Relaxed structures: MnCo6Pt

In MnCo6Pt, every Co atom was replaced by Fe or Ni. Each began in the structure of MnCo6Pt, and the atoms and the lattice relaxed within its symmetry.

MnFe6Pt (P4/mmm), spin-polarized, relaxed in PBEsol (VASP) (doubtful):
{"group": "P4/mmm", "cell": {"a": 3.534, "c": 7.195}, "sites": [["Fe", "1c", 0.5, 0.5, 0], ["Fe", "1d", 0.5, 0.5, 0.5], ["Fe", "4i", 0, 0.5, 0.2621], ["Mn", "1b", 0, 0, 0.5], ["Pt", "1a", 0, 0, 0]]}
